Relaxed structures: Pb4CdSTe4

Hydrostatic pressure was applied to Pb4CdSTe4. The atoms and the lattice relaxed at each pressure.

Pb4CdSTe4 (R-3m), relaxed in r2SCAN (our DFT code):
{"group": "R-3m", "cell": {"a": 4.479, "c": 54.711}, "sites": [["Cd", "3a", 0, 0, 0], ["Pb", "6c", 0, 0, 0.1957], ["Pb", "6c", 0, 0, 0.3998], ["S", "3b", 0, 0, 0.5], ["Te", "6c", 0, 0, 0.1019], ["Te", "6c", 0, 0, 0.3031]]}

Pb4CdSTe4 (R-3m), relaxed in SG4 (VASP):
{"group": "R-3m", "cell": {"a": 4.41, "c": 53.706}, "sites": [["Cd", "3a", 0, 0, 0], ["Pb", "6c", 0, 0, 0.1954], ["Pb", "6c", 0, 0, 0.3998], ["S", "3b", 0, 0, 0.5], ["Te", "6c", 0, 0, 0.102], ["Te", "6c", 0, 0, 0.3033]]}

Pb4CdSTe4 (R-3m), relaxed in CAM-B3LYP (our DFT code):
{"group": "R-3m", "cell": {"a": 4.506, "c": 55.31}, "sites": [["Cd", "3a", 0, 0, 0], ["Pb", "6c", 0, 0, 0.1961], ["Pb", "6c", 0, 0, 0.3995], ["S", "3b", 0, 0, 0.5], ["Te", "6c", 0, 0, 0.1015], ["Te", "6c", 0, 0, 0.3033]]}

Pb4CdSTe4 (R-3m), relaxed in LDA (CP2K):
{"group": "R-3m", "cell": {"a": 4.372, "c": 53.125}, "sites": [["Cd", "3a", 0, 0, 0], ["Pb", "6c", 0, 0, 0.1954], ["Pb", "6c", 0, 0, 0.4002], ["S", "3b", 0, 0, 0.5], ["Te", "6c", 0, 0, 0.1023], ["Te", "6c", 0, 0, 0.3027]]}

Pb4CdSTe4 (R-3m), at 2 GPa, relaxed in r2SCAN (our DFT code):
{"group": "R-3m", "cell": {"a": 4.422, "c": 53.973}, "sites": [["Cd", "3a", 0, 0, 0], ["Pb", "6c", 0, 0, 0.1956], ["Pb", "6c", 0, 0, 0.3998], ["S", "3b", 0, 0, 0.5], ["Te", "6c", 0, 0, 0.102], ["Te", "6c", 0, 0, 0.3031]]}

Pb4CdSTe4 (R-3m), at 2 GPa, relaxed in PBEsol (our DFT code):
{"group": "R-3m", "cell": {"a": 4.368, "c": 53.177}, "sites": [["Cd", "3a", 0, 0, 0], ["Pb", "6c", 0, 0, 0.1954], ["Pb", "6c", 0, 0, 0.3998], ["S", "3b", 0, 0, 0.5], ["Te", "6c", 0, 0, 0.102], ["Te", "6c", 0, 0, 0.3033]]}

Pb4CdSTe4 (R-3m), at 2 GPa, relaxed in SG4 (VASP):
{"group": "R-3m", "cell": {"a": 4.36, "c": 52.961}, "sites": [["Cd", "3a", 0, 0, 0], ["Pb", "6c", 0, 0, 0.1953], ["Pb", "6c", 0, 0, 0.3998], ["S", "3b", 0, 0, 0.5], ["Te", "6c", 0, 0, 0.1021], ["Te", "6c", 0, 0, 0.3032]]}

Pb4CdSTe4 (R-3m), at 2 GPa, relaxed in HSE06 (our DFT code):
{"group": "R-3m", "cell": {"a": 4.412, "c": 53.848}, "sites": [["Cd", "3a", 0, 0, 0], ["Pb", "6c", 0, 0, 0.1956], ["Pb", "6c", 0, 0, 0.3997], ["S", "3b", 0, 0, 0.5], ["Te", "6c", 0, 0, 0.1019], ["Te", "6c", 0, 0, 0.3031]]}

Pb4CdSTe4 (R-3m), at 2 GPa, relaxed in CAM-B3LYP (our DFT code):
{"group": "R-3m", "cell": {"a": 4.449, "c": 54.543}, "sites": [["Cd", "3a", 0, 0, 0], ["Pb", "6c", 0, 0, 0.196], ["Pb", "6c", 0, 0, 0.3995], ["S", "3b", 0, 0, 0.5], ["Te", "6c", 0, 0, 0.1016], ["Te", "6c", 0, 0, 0.3033]]}

Pb4CdSTe4 (R-3m), at 4 GPa, relaxed in r2SCAN (our DFT code):
{"group": "R-3m", "cell": {"a": 4.375, "c": 53.314}, "sites": [["Cd", "3a", 0, 0, 0], ["Pb", "6c", 0, 0, 0.1955], ["Pb", "6c", 0, 0, 0.3998], ["S", "3b", 0, 0, 0.5], ["Te", "6c", 0, 0, 0.1021], ["Te", "6c", 0, 0, 0.3031]]}

Pb4CdSTe4 (R-3m), at 4 GPa, relaxed in PBEsol (our DFT code):
{"group": "R-3m", "cell": {"a": 4.325, "c": 52.533}, "sites": [["Cd", "3a", 0, 0, 0], ["Pb", "6c", 0, 0, 0.1953], ["Pb", "6c", 0, 0, 0.3998], ["S", "3b", 0, 0, 0.5], ["Te", "6c", 0, 0, 0.1021], ["Te", "6c", 0, 0, 0.3033]]}

Pb4CdSTe4 (R-3m), at 4 GPa, relaxed in SG4 (VASP):
{"group": "R-3m", "cell": {"a": 4.319, "c": 52.303}, "sites": [["Cd", "3a", 0, 0, 0], ["Pb", "6c", 0, 0, 0.1952], ["Pb", "6c", 0, 0, 0.3999], ["S", "3b", 0, 0, 0.5], ["Te", "6c", 0, 0, 0.1022], ["Te", "6c", 0, 0, 0.3032]]}

Pb4CdSTe4 (R-3m), at 4 GPa, relaxed in HSE06 (our DFT code):
{"group": "R-3m", "cell": {"a": 4.366, "c": 53.169}, "sites": [["Cd", "3a", 0, 0, 0], ["Pb", "6c", 0, 0, 0.1955], ["Pb", "6c", 0, 0, 0.3998], ["S", "3b", 0, 0, 0.5], ["Te", "6c", 0, 0, 0.1019], ["Te", "6c", 0, 0, 0.3031]]}

Pb4CdSTe4 (R-3m), at 4 GPa, relaxed in CAM-B3LYP (our DFT code):
{"group": "R-3m", "cell": {"a": 4.399, "c": 53.904}, "sites": [["Cd", "3a", 0, 0, 0], ["Pb", "6c", 0, 0, 0.1959], ["Pb", "6c", 0, 0, 0.3995], ["S", "3b", 0, 0, 0.5], ["Te", "6c", 0, 0, 0.1017], ["Te", "6c", 0, 0, 0.3033]]}

Pb4CdSTe4 (R-3m), at 6 GPa, relaxed in r2SCAN (our DFT code):
{"group": "R-3m", "cell": {"a": 4.335, "c": 52.729}, "sites": [["Cd", "3a", 0, 0, 0], ["Pb", "6c", 0, 0, 0.1954], ["Pb", "6c", 0, 0, 0.3998], ["S", "3b", 0, 0, 0.5], ["Te", "6c", 0, 0, 0.1021], ["Te", "6c", 0, 0, 0.303]]}

Pb4CdSTe4 (R-3m), at 6 GPa, relaxed in PBEsol (our DFT code):
{"group": "R-3m", "cell": {"a": 4.289, "c": 51.95}, "sites": [["Cd", "3a", 0, 0, 0], ["Pb", "6c", 0, 0, 0.1952], ["Pb", "6c", 0, 0, 0.3998], ["S", "3b", 0, 0, 0.5], ["Te", "6c", 0, 0, 0.1022], ["Te", "6c", 0, 0, 0.3032]]}

Pb4CdSTe4 (R-3m), at 6 GPa, relaxed in SG4 (VASP):
{"group": "R-3m", "cell": {"a": 4.284, "c": 51.699}, "sites": [["Cd", "3a", 0, 0, 0], ["Pb", "6c", 0, 0, 0.1951], ["Pb", "6c", 0, 0, 0.3999], ["S", "3b", 0, 0, 0.5], ["Te", "6c", 0, 0, 0.1023], ["Te", "6c", 0, 0, 0.3031]]}

Pb4CdSTe4 (R-3m), at 6 GPa, relaxed in HSE06 (our DFT code):
{"group": "R-3m", "cell": {"a": 4.326, "c": 52.586}, "sites": [["Cd", "3a", 0, 0, 0], ["Pb", "6c", 0, 0, 0.1954], ["Pb", "6c", 0, 0, 0.3998], ["S", "3b", 0, 0, 0.5], ["Te", "6c", 0, 0, 0.102], ["Te", "6c", 0, 0, 0.303]]}

Pb4CdSTe4 (R-3m), at 6 GPa, relaxed in CAM-B3LYP (our DFT code):
{"group": "R-3m", "cell": {"a": 4.357, "c": 53.332}, "sites": [["Cd", "3a", 0, 0, 0], ["Pb", "6c", 0, 0, 0.1958], ["Pb", "6c", 0, 0, 0.3996], ["S", "3b", 0, 0, 0.5], ["Te", "6c", 0, 0, 0.1017], ["Te", "6c", 0, 0, 0.3033]]}

Pb4CdSTe4 (R-3m), at 8 GPa, relaxed in r2SCAN (our DFT code):
{"group": "R-3m", "cell": {"a": 4.301, "c": 52.191}, "sites": [["Cd", "3a", 0, 0, 0], ["Pb", "6c", 0, 0, 0.1953], ["Pb", "6c", 0, 0, 0.3999], ["S", "3b", 0, 0, 0.5], ["Te", "6c", 0, 0, 0.1022], ["Te", "6c", 0, 0, 0.303]]}

Pb4CdSTe4 (R-3m), at 8 GPa, relaxed in PBEsol (our DFT code):
{"group": "R-3m", "cell": {"a": 4.257, "c": 51.404}, "sites": [["Cd", "3a", 0, 0, 0], ["Pb", "6c", 0, 0, 0.1951], ["Pb", "6c", 0, 0, 0.3999], ["S", "3b", 0, 0, 0.5], ["Te", "6c", 0, 0, 0.1022], ["Te", "6c", 0, 0, 0.3032]]}

Pb4CdSTe4 (R-3m), at 8 GPa, relaxed in SG4 (VASP):
{"group": "R-3m", "cell": {"a": 4.254, "c": 51.142}, "sites": [["Cd", "3a", 0, 0, 0], ["Pb", "6c", 0, 0, 0.195], ["Pb", "6c", 0, 0, 0.4], ["S", "3b", 0, 0, 0.5], ["Te", "6c", 0, 0, 0.1024], ["Te", "6c", 0, 0, 0.3031]]}

Pb4CdSTe4 (R-3m), at 8 GPa, relaxed in HSE06 (our DFT code):
{"group": "R-3m", "cell": {"a": 4.291, "c": 52.044}, "sites": [["Cd", "3a", 0, 0, 0], ["Pb", "6c", 0, 0, 0.1953], ["Pb", "6c", 0, 0, 0.3999], ["S", "3b", 0, 0, 0.5], ["Te", "6c", 0, 0, 0.1021], ["Te", "6c", 0, 0, 0.303]]}

Pb4CdSTe4 (R-3m), at 8 GPa, relaxed in CAM-B3LYP (our DFT code):
{"group": "R-3m", "cell": {"a": 4.32, "c": 52.814}, "sites": [["Cd", "3a", 0, 0, 0], ["Pb", "6c", 0, 0, 0.1957], ["Pb", "6c", 0, 0, 0.3996], ["S", "3b", 0, 0, 0.5], ["Te", "6c", 0, 0, 0.1018], ["Te", "6c", 0, 0, 0.3032]]}

Pb4CdSTe4 (R-3m), at 8 GPa, relaxed in LDA (CP2K):
{"group": "R-3m", "cell": {"a": 4.221, "c": 50.802}, "sites": [["Cd", "3a", 0, 0, 0], ["Pb", "6c", 0, 0, 0.195], ["Pb", "6c", 0, 0, 0.4004], ["S", "3b", 0, 0, 0.5], ["Te", "6c", 0, 0, 0.1026], ["Te", "6c", 0, 0, 0.3025]]}
